Trigonal Cd5Zn2S7 from first principles

The starting structure is that of CdS (F-43m), with 2/7 of the Cd replaced by Zn in one ordered arrangement.

We optimised the atoms and lattice with plane-wave PBEsol in VASP, keeping the symmetry. For comparison we relaxed it with the machine-learned potential MACE-MPA-0.

Computing times, on virtual CPUs of a shared server
Method | k-points | One run
PBEsol (VASP) | 7×7×7 | 2.6 min on 8 CPUs
SCAN (VASP) | 7×7×7 | 21 min on 16 CPUs
MACE-MPA-0 | n/a | under 1 s on 1 CPU
One run is the wall time to compute the 14-atom cell from scratch, at fixed geometry with those k-points, plus any analysis of its bands, orbitals and charges, which differs between methods.

The formation energy's elemental references include the S8 molecule.

The crystal is trigonal (R3m). Its primitive cell in POSCAR format:
Cd5Zn2S7
1.0
-2.0087 3.4791 0
2.0087 3.4791 0
-2.0087 -1.1597 -23.1943
S Zn Cd
7 2 5
Direct
0.9646 0.0708 0.1062
0.2484 0.5033 0.2549
0.5319 0.9361 0.4042
0.8226 0.3549 0.5323
0.1063 0.7875 0.6812
0.3969 0.2062 0.8093
0.6808 0.6384 0.9575
0.8558 0.2884 0.4326
0.4301 0.1397 0.7096
0.0007 0.9987 0.998
0.2844 0.4311 0.1467
0.5681 0.8637 0.2956
0.1425 0.715 0.5725
0.7169 0.5662 0.8493

Zn has 4 S at 2.31 to 2.41 Å; Cd has 4 S at 2.50 to 2.52 Å.

Property | PBEsol | MACE-MPA-0
Formation energy (eV/atom) | −0.650 | −0.670
Bulk modulus (GPa) | n/a | 54

Local-orbital vdW-DF2 in the program SIESTA disagrees on the formation energy, giving −0.959 eV/atom.

A sample of this composition has been made, with a cell that fits P63mc (Skinner et al., 1961).

At 0 K, MACE-MPA-0 finds no imaginary vibration in a supercell of 56 atoms.